Computed properties of LiGaTaP3 (Ama2)

This crystal was modelled from LiAlVP3 (Ama2; itself made from LiTi2N3 by substitution) by replacing V by Ta, then replacing Al by Ga.

PBEsol: plane-wave DFT, gave the structure
PET-MAD-S 1.6: machine-learned potential, relaxed for itself
r2SCAN: meta-GGA DFT, relaxed for itself

Computing times, on virtual CPUs of a shared Intel Xeon (Granite Rapids) server
Method | k-points | One run
PBEsol | 7×5×5 | 3.1 min on 1 CPU
r2SCAN | 7×5×5 | 69 s on 1 CPU
PET-MAD-S 1.6 | n/a | under 1 s on 1 CPU
One run is the wall time to compute the 12-atom cell from scratch, at fixed geometry with those k-points, plus any analysis of its bands, orbitals and charges, which differs between methods.

An atom moved by 0.9 Å as the cell relaxed, so its bonds may not be those that it was built with. The cell's proportions changed by 71% as it relaxed. A machine-learned potential finds that this structure, once disturbed, distorts and gains at least 26 meV per atom. The density of states is a broadened average over interpolated bands, and can be 20% or more from the value at the Fermi level itself. The formation energy's elemental references include orthorhombic P.

data_LiGaTaP3
_symmetry_space_group_name_H-M 'Ama2'
_symmetry_Int_Tables_number 40
_cell_length_a 4.857
_cell_length_b 5.028
_cell_length_c 15.633
_cell_angle_alpha 90
_cell_angle_beta 90
_cell_angle_gamma 90
loop_
_atom_site_label
_atom_site_fract_x
_atom_site_fract_y
_atom_site_fract_z
Li1 0.25 0.1297 0.9942
Ga1 0.25 0.2276 0.3544
P1 0.25 0.2865 0.1624
P2 0.25 0.2342 0.82
P3 0.25 0.1041 0.5094
Ta1 0.75 0.1928 0.1596

Property | Method and value
Formation energy (eV/atom) | PBEsol gives −0.352, PET-MAD-S 1.6 gives −0.349, r2SCAN gives −0.348
Volume per atom (Å³) | PBEsol gives 15.91, PET-MAD-S 1.6 gives 16.49, r2SCAN gives 16.43
Density of states within 0.4 eV of E_F (states/eV per atom) | PBEsol gives 0.31, r2SCAN gives 0.31

It has no band gap in PBEsol, and the states at the Fermi level are mainly P p and Ta d.

At 0 K, PET-MAD-S 1.6 finds it unstable, with imaginary vibration at the zone centre (down to 207i cm⁻¹).